Computed properties of KNaCuAs (Ama2)

KNaCuAs was derived from Na2CuAs (Cmcm) by replacing 50% of the Na by K in an ordered pattern.

Structure relaxed by HSE06 in our DFT code. Relaxed separately: r2SCAN (our DFT code) and the machine-learned potential PET-OMat-S.

Computing times, on virtual CPUs of a shared AMD EPYC server
Method | k-points | One run
HSE06 (our DFT code) | 4×4×4 | 1.7 min on 2 CPUs
r2SCAN (our DFT code) | 5×5×5 | 74 s on 1 CPU
r2SCAN+D3(BJ) (our DFT code) | 5×5×5 | 62 s on 1 CPU
B1WC (VASP) | 3×3×3 | not given
PET-OMat-S | n/a | under 1 s on 1 CPU
One run is the wall time to compute the 8-atom cell from scratch, at fixed geometry with those k-points, plus any analysis of its bands, orbitals and charges, which differs between methods. Semilocal runs correct the energies, forces and stresses of HSE06 (our DFT code) and B1WC (VASP) for a coarse k-mesh, and a single run's time leaves them out.

The crystal is orthorhombic (Ama2). Its primitive cell in extended XYZ format, in Å:
8
Lattice="0 -3.7282 -4.7576 0 3.7282 -4.7576 5.6624 0 0" pbc="T T T"
K 1.416 -1.086 -6.387
K 4.247 1.086 -6.387
Na 4.247 1.085 -3.122
Na 1.416 -1.085 -3.122
Cu 0 0 -9.47
Cu 2.831 0 -9.47
As 1.416 1.866 -4.809
As 4.247 -1.866 -4.809

Property | Method and value
Band gap (eV) | HSE06 gives 1.40, r2SCAN gives 1.18
Formation energy (eV/atom) | HSE06 gives −0.411, r2SCAN gives −0.426, PET-OMat-S gives −0.336
Volume per atom (Å³) | HSE06 gives 25.11, r2SCAN gives 24.54, PET-OMat-S gives 25.14
Bulk modulus (GPa) | PET-OMat-S gives 25
Harmonic-mean electron mass (m_e) | r2SCAN gives 0.533
Harmonic-mean hole mass (m_e) | r2SCAN gives 0.96

In HSE06 the gap is indirect. PBEsol in our DFT code disagrees on the harmonic-mean electron mass, giving 0.314 m_e. All-electron PBEsol in the program FLEUR disagrees on the band gap, giving 0.73 eV. Local-orbital optB88-vdW in the program CP2K has no result, as its relaxation didn't settle in 14 steps.

At 0 K, HSE06 finds no imaginary vibration at the zone centre. Its HSE06 energy of mixing from Na2CuAs and K2CuAs in the Cmcm structure is +35 meV/atom.